Computed properties of HgC2Se2 (Pc)

This crystal was built from CdC2Se2 (Pc; itself made from CdP4 by substitution) by replacing Cd by Hg.

Quantum ESPRESSO relaxed the cell in PBEsol, with GBRV 1.5 ultrasoft PBEsol pseudopotentials, cutoffs of 45 Ry for the orbitals and 360 Ry for the density, and Gaussian smearing of 0.1 eV. That geometry also served for revTPSS (VASP). A copy was also relaxed with the machine-learned potential PET-OMAD-S.

Computing times, on virtual CPUs of a shared server
Method | k-points | One run
PBEsol (Quantum ESPRESSO) | 6×7×5 | 3.8 min on 8 CPUs
revTPSS (VASP) | 6×7×5 | not given
PET-OMAD-S | n/a | under 1 s on 1 CPU
One run is the wall time to compute the 10-atom cell from scratch, at fixed geometry with those k-points, plus any analysis of its bands, orbitals and charges, which differs between methods.

An atom moved by 2.0 Å as the cell relaxed, so its bonds may not be those that it was built with. The cell's proportions changed by 184% as it relaxed. Spin-orbit coupling is left out of the properties listed below, though the crystal holds Hg. The formation energy's elemental references include diamond-cubic C.

Method | Band gap (eV) | Formation energy (eV/atom) | Volume per atom (Å³) | Harmonic-mean hole mass (m_e)
PBEsol | 1.84 | 0.598 | 26.11 | 1.00
PET-OMAD-S | n/a | 0.602 | 26.91 | n/a
revTPSS | 2.05 | n/a | n/a | n/a

In PBEsol the gap is indirect; the valence edge is mainly Se p and C p.

At 0 K, PET-OMAD-S finds almost no stiffness against one strain. In PBEsol it is unstable against its elements.

data_HgC2Se2
_symmetry_space_group_name_H-M 'Pc'
_symmetry_Int_Tables_number 7
_cell_length_a 5.016
_cell_length_b 6.509
_cell_length_c 8.185
_cell_angle_alpha 90
_cell_angle_beta 102.32
_cell_angle_gamma 90
loop_
_atom_site_label
_atom_site_fract_x
_atom_site_fract_y
_atom_site_fract_z
C1 0.4716 0.549 0.341
C2 0.3786 0.5024 0.1781
Se1 0.4729 0.6643 0.0042
Se2 0.6229 0.1847 0.9024
Hg1 0.0541 0.3146 0.0743